Crystal record: Sn5Pb4Si (R3m)

Sn5Pb4Si was modelled from Sn5Ge4Si (R3m; itself made from Ge by substitution) by replacing Ge by Pb.

Method
We optimised the atoms and lattice with plane-wave PBE in VASP, keeping the symmetry. For comparison we relaxed it with the machine-learned potential SevenNet-l3i5.

Computing times, on virtual CPUs of a shared server
Method | k-points | One run
PBE (VASP) | 7×7×7 | 3.1 min on 12 CPUs
r2SCAN+rVV10 (VASP) | 7×7×7 | 30 min on 16 CPUs
SevenNet-l3i5 | n/a | under 1 s on 1 CPU
One run is the wall time to compute the 10-atom cell from scratch, at fixed geometry with those k-points, plus any analysis of its bands, orbitals and charges, which differs between methods.

A machine-learned potential finds that this structure, once disturbed, distorts and gains at least 90 meV per atom. The density of states is a broadened average over interpolated bands, and can be 20% or more from the value at the Fermi level itself.

Properties
Method | Formation energy (eV/atom) | Volume per atom (Å³) | Density of states at E_F (states/eV per atom)
PBE | 0.184 | 37.57 | 0.23
SevenNet-l3i5 | 0.146 | 36.74 | n/a

It has no band gap in PBE, and the states at the Fermi level are mainly Pb p and Sn p.

Stability
At 0 K, SevenNet-l3i5 finds it unstable, with imaginary vibration in a supercell of 40 atoms (down to 28i cm⁻¹). In PBE it is unstable against its elements.

Structure
{"space_group": "R3m (No. 160, hexagonal axes)", "abc_angstrom": [4.689, 4.689, 59.19], "angles": [90, 90, 120], "sites": [["Si", "3a", 0, 0, 0.9496], ["Pb", "3a", 0, 0, 0.3941], ["Pb", "3a", 0, 0, 0.749], ["Pb", "3a", 0, 0, 0.8001], ["Pb", "3a", 0, 0, 0.155], ["Sn", "3a", 0, 0, 0.9942], ["Sn", "3a", 0, 0, 0.3442], ["Sn", "3a", 0, 0, 0.205], ["Sn", "3a", 0, 0, 0.5549], ["Sn", "3a", 0, 0, 0.6039]]}